Relaxed structures: MoTe2

In MoTe2, every Mo atom was replaced by Ti, Nb or Re. Each began in the structure of MoTe2, and the atoms and the lattice relaxed within its symmetry.

TiTe2 (R3m), relaxed in rev-vdW-DF2 (VASP):
{"group": "R3m", "cell": {"a": 3.741, "c": 20.075}, "sites": [["Te", "3a", 0, 0, 0.2453], ["Te", "3a", 0, 0, 0.4213], ["Ti", "3a", 0, 0, 0.9994]]}

NbTe2 (R3m), relaxed in rev-vdW-DF2 (VASP):
{"group": "R3m", "cell": {"a": 3.666, "c": 20.476}, "sites": [["Nb", "3a", 0, 0, 0.9996], ["Te", "3a", 0, 0, 0.2433], ["Te", "3a", 0, 0, 0.423]]}

NbTe2 (R3m), held on the lattice of MoTe2, relaxed in rev-vdW-DF2 (VASP):
{"group": "R3m", "cell": {"a": 3.54, "c": 21.132}, "sites": [["Nb", "3a", 0, 0, 0.9997], ["Te", "3a", 0, 0, 0.2436], ["Te", "3a", 0, 0, 0.4227]]}
